Relaxed structures: In3AlO6

In In3AlO6, one O atom in 18 (next to 4 In) was replaced by N, P or Se. All runs used one cell of 30 atoms, in which the atoms and the lattice relaxed.

N substituting for O (next to 4 In) in In3AlO6 (P-6m2), 1 in 18, spin-polarized, relaxed in r2SCAN:
{"group": "P31m", "cell": {"a": 5.931, "c": 12.1}, "sites": [["Al", "3c", 0, 0.3333, 0.9995], ["In", "1a", 0, 0, 0.5088], ["In", "2b", "1/3", "2/3", 0.4988], ["In", "3c", 0, 0.6638, 0.2361], ["In", "3c", 0, 0.6651, 0.7671], ["N", "1a", 0, 0, 0.3142], ["O", "1a", 0, 0, 0.6842], ["O", "2b", "1/3", "2/3", 0.3207], ["O", "2b", "1/3", "2/3", 0.6798], ["O", "3c", 0, 0.3342, 0.8475], ["O", "3c", 0, 0.3381, 0.1501], ["O", "3c", 0, 0.6684, 0.9975], ["O", "3c", 0, 0.669, 0.5003]]}

N substituting for O (next to 4 In) in In3AlO6 (P-6m2), 1 in 18, spin-polarized, relaxed in PBEsol:
{"group": "P31m", "cell": {"a": 5.923, "c": 12.113}, "sites": [["Al", "3c", 0, 0.6658, 0.0024], ["In", "1a", 0, 0, 0.5052], ["In", "2b", "1/3", "2/3", 0.5021], ["In", "3c", 0, 0.3315, 0.7657], ["In", "3c", 0, 0.3328, 0.2393], ["N", "1a", 0, 0, 0.6835], ["O", "1a", 0, 0, 0.3201], ["O", "2b", "1/3", "2/3", 0.3189], ["O", "2b", "1/3", "2/3", 0.6793], ["O", "3c", 0, 0.3305, 0.0007], ["O", "3c", 0, 0.3336, 0.4851], ["O", "3c", 0, 0.6571, 0.8505], ["O", "3c", 0, 0.6657, 0.1531]]}

P substituting for O (next to 4 In) in In3AlO6 (P-6m2), 1 in 18, spin-polarized, relaxed in r2SCAN:
{"group": "P31m", "cell": {"a": 5.777, "c": 13.433}, "sites": [["Al", "3c", 0, 0.6682, 0.0047], ["In", "1a", 0, 0, 0.451], ["In", "2b", "1/3", "2/3", 0.5451], ["In", "3c", 0, 0.3384, 0.7903], ["In", "3c", 0, 0.3429, 0.2236], ["O", "1a", 0, 0, 0.3005], ["O", "2b", "1/3", "2/3", 0.295], ["O", "2b", "1/3", "2/3", 0.7015], ["O", "3c", 0, 0.3358, 0.9957], ["O", "3c", 0, 0.3528, 0.4868], ["O", "3c", 0, 0.667, 0.8622], ["O", "3c", 0, 0.6767, 0.1388], ["P", "1a", 0, 0, 0.659]]}

P substituting for O (next to 4 In) in In3AlO6 (P-6m2), 1 in 18, spin-polarized, relaxed in PBEsol:
{"group": "P31m", "cell": {"a": 5.772, "c": 13.452}, "sites": [["Al", "3c", 0, 0.3318, 0.9953], ["In", "1a", 0, 0, 0.5485], ["In", "2b", "1/3", "2/3", 0.454], ["In", "3c", 0, 0.657, 0.7761], ["In", "3c", 0, 0.6625, 0.2105], ["O", "1a", 0, 0, 0.699], ["O", "2b", "1/3", "2/3", 0.2983], ["O", "2b", "1/3", "2/3", 0.7044], ["O", "3c", 0, 0.3229, 0.8608], ["O", "3c", 0, 0.3333, 0.1381], ["O", "3c", 0, 0.646, 0.5138], ["O", "3c", 0, 0.6642, 0.0043], ["P", "1a", 0, 0, 0.3422]]}

Se substituting for O (next to 4 In) in In3AlO6 (P-6m2), 1 in 18, relaxed in r2SCAN:
{"group": "P31m", "cell": {"a": 5.768, "c": 13.563}, "sites": [["Al", "3c", 0, 0.3312, 0.9961], ["In", "1a", 0, 0, 0.5539], ["In", "2b", "1/3", "2/3", 0.4508], ["In", "3c", 0, 0.6564, 0.7793], ["In", "3c", 0, 0.6578, 0.2083], ["O", "1a", 0, 0, 0.7022], ["O", "2b", "1/3", "2/3", 0.2961], ["O", "2b", "1/3", "2/3", 0.708], ["O", "3c", 0, 0.3222, 0.863], ["O", "3c", 0, 0.3293, 0.1373], ["O", "3c", 0, 0.6509, 0.51], ["O", "3c", 0, 0.6629, 0.0047], ["Se", "1a", 0, 0, 0.338]]}

Se substituting for O (next to 4 In) in In3AlO6 (P-6m2), 1 in 18, relaxed in PBEsol:
{"group": "P31m", "cell": {"a": 5.765, "c": 13.582}, "sites": [["Al", "3c", 0, 0.6688, 0.0039], ["In", "1a", 0, 0, 0.4466], ["In", "2b", "1/3", "2/3", 0.5499], ["In", "3c", 0, 0.3416, 0.7911], ["In", "3c", 0, 0.3438, 0.221], ["O", "1a", 0, 0, 0.2983], ["O", "2b", "1/3", "2/3", 0.2926], ["O", "2b", "1/3", "2/3", 0.704], ["O", "3c", 0, 0.337, 0.9951], ["O", "3c", 0, 0.3501, 0.4895], ["O", "3c", 0, 0.6707, 0.8624], ["O", "3c", 0, 0.6783, 0.1374], ["Se", "1a", 0, 0, 0.6609]]}
